Relaxed structures: NbMo2Se4Te2

In NbMo2Se4Te2, every Mo atom was replaced by V or Sn. Each began in the structure of NbMo2Se4Te2, and the atoms and the lattice relaxed within its symmetry.

NbV2Se4Te2 (P3m1), held on the lattice of NbMo2Se4Te2, spin-polarized, relaxed in rev-vdW-DF2 (VASP):
{"group": "P3m1", "cell": {"a": 3.38, "c": 20.982}, "sites": [["Nb", "1a", 0, 0, 0.9987], ["Se", "1a", 0, 0, 0.5909], ["Se", "1a", 0, 0, 0.7416], ["Se", "1b", "1/3", "2/3", 0.2871], ["Se", "1b", "1/3", "2/3", 0.438], ["Te", "1b", "1/3", "2/3", 0.0945], ["Te", "1b", "1/3", "2/3", 0.9029], ["V", "1a", 0, 0, 0.3628], ["V", "1b", "1/3", "2/3", 0.6661]]}
